Relaxed structures: Pd8AgZn2

Films of Pd8AgZn2 with (100) faces were cut to different thicknesses. Each has the bulk's composition, and bare surfaces. Indices refer to the conventional cell of the ordered crystal (C2/m). The in-plane lattice was held at the bulk's, and all atoms relaxed.

The (100) surface of Pd8AgZn2 (C2/m), 6.5 Å film, relaxed in r2SCAN:
11
Lattice="6.2981 0 0 0 3.9608 0 0 0 18.8923" pbc="T T F"
Zn 0.992 0 6.747
Pd 5.522 1.98 7.044
Pd 3.579 0 7.48
Pd 1.731 1.98 8.127
Pd 6.047 0 8.917
Ag 4.171 1.98 9.446
Pd 2.295 0 9.975
Pd 0.313 1.98 10.765
Pd 4.763 0 11.412
Pd 2.82 1.98 11.848
Zn 1.052 0 12.146

The (100) surface of Pd8AgZn2 (C2/m), 6.5 Å film, relaxed in PBEsol:
11
Lattice="6.2168 0 0 0 3.9157 0 0 0 18.8923" pbc="T T F"
Zn 0.978 0 6.716
Pd 5.427 1.958 7.056
Pd 3.528 0 7.51
Pd 1.697 1.958 8.144
Pd 5.975 0 8.905
Ag 4.117 1.958 9.446
Pd 2.26 0 9.988
Pd 0.321 1.958 10.748
Pd 4.706 0 11.383
Pd 2.808 1.958 11.836
Zn 1.039 0 12.177

The (100) surface of Pd8AgZn2 (C2/m), 13.1 Å film, relaxed in r2SCAN:
22
Lattice="6.2981 0 0 0 3.9608 0 0 0 25.4286" pbc="T T F"
Zn 1.051 0 6.738
Pd 5.572 1.98 7.006
Pd 3.595 0 7.514
Pd 1.733 1.98 8.179
Pd 6.09 0 8.893
Ag 4.217 1.98 9.411
Pd 2.278 0 10.035
Pd 0.384 1.98 10.793
Pd 4.847 0 11.378
Pd 2.897 1.98 11.811
Zn 1.014 0 12.37
Zn 5.201 1.98 13.059
Pd 3.318 0 13.618
Pd 1.368 1.98 14.05
Pd 5.831 0 14.636
Pd 3.937 1.98 15.393
Ag 1.998 0 16.017
Pd 0.125 1.98 16.536
Pd 4.482 0 17.249
Pd 2.621 1.98 17.914
Pd 0.643 0 18.423
Zn 5.164 1.98 18.691

The (100) surface of Pd8AgZn2 (C2/m), 13.1 Å film, relaxed in PBEsol:
22
Lattice="6.2168 0 0 0 3.9157 0 0 0 25.4286" pbc="T T F"
Zn 0.996 0 6.706
Pd 5.439 1.958 7.031
Pd 3.519 0 7.534
Pd 1.675 1.958 8.18
Pd 5.984 0 8.883
Ag 4.125 1.958 9.422
Pd 2.222 0 10.033
Pd 0.359 1.958 10.765
Pd 4.76 0 11.354
Pd 2.838 1.958 11.814
Zn 0.99 0 12.376
Zn 5.145 1.958 13.052
Pd 3.297 0 13.614
Pd 1.375 1.958 14.075
Pd 5.776 0 14.664
Pd 3.913 1.958 15.395
Ag 2.01 0 16.006
Pd 0.151 1.958 16.546
Pd 4.46 0 17.249
Pd 2.616 1.958 17.895
Pd 0.696 0 18.398
Zn 5.139 1.958 18.723

The (100) surface of Pd8AgZn2 (C2/m), 19.6 Å film, relaxed in r2SCAN:
33
Lattice="6.2981 0 0 0 3.9608 0 0 0 31.9649" pbc="T T F"
Zn 1.078 0 6.734
Pd 5.597 1.98 7.002
Pd 3.615 0 7.514
Pd 1.756 1.98 8.182
Pd 6.114 0 8.888
Ag 4.242 1.98 9.41
Pd 2.304 0 10.041
Pd 0.414 1.98 10.792
Pd 4.882 0 11.374
Pd 2.922 1.98 11.811
Zn 1.038 0 12.382
Zn 5.24 1.98 13.055
Pd 3.353 0 13.601
Pd 1.389 1.98 14.067
Pd 5.844 0 14.679
Pd 3.969 1.98 15.376
Ag 2.044 0 15.982
Pd 0.119 1.98 16.588
Pd 4.543 0 17.286
Pd 2.7 1.98 17.898
Pd 0.736 0 18.364
Zn 5.146 1.98 18.909
Zn 3.051 0 19.583
Pd 1.166 1.98 20.154
Pd 5.504 0 20.591
Pd 3.674 1.98 21.173
Pd 1.785 0 21.924
Ag 6.144 1.98 22.555
Pd 4.273 0 23.077
Pd 2.333 1.98 23.783
Pd 0.473 0 24.451
Pd 4.79 1.98 24.962
Zn 3.01 0 25.231

The (100) surface of Pd8AgZn2 (C2/m), 19.6 Å film, relaxed in PBEsol:
33
Lattice="6.2168 0 0 0 3.9157 0 0 0 31.9649" pbc="T T F"
Zn 0.997 0 6.701
Pd 5.435 1.958 7.028
Pd 3.515 0 7.532
Pd 1.672 1.958 8.178
Pd 5.981 0 8.877
Ag 4.122 1.958 9.421
Pd 2.22 0 10.035
Pd 0.359 1.958 10.761
Pd 4.763 0 11.349
Pd 2.834 1.958 11.812
Zn 0.984 0 12.384
Zn 5.153 1.958 13.045
Pd 3.297 0 13.601
Pd 1.366 1.958 14.088
Pd 5.76 0 14.697
Pd 3.915 1.958 15.376
Ag 2.018 0 15.982
Pd 0.121 1.958 16.589
Pd 4.492 0 17.268
Pd 2.669 1.958 17.877
Pd 0.738 0 18.364
Zn 5.099 1.958 18.92
Zn 3.051 0 19.581
Pd 1.202 1.958 20.152
Pd 5.489 0 20.616
Pd 3.676 1.958 21.204
Pd 1.816 0 21.93
Ag 6.13 1.958 22.544
Pd 4.271 0 23.088
Pd 2.363 1.958 23.787
Pd 0.521 0 24.432
Pd 4.817 1.958 24.937
Zn 3.039 0 25.264
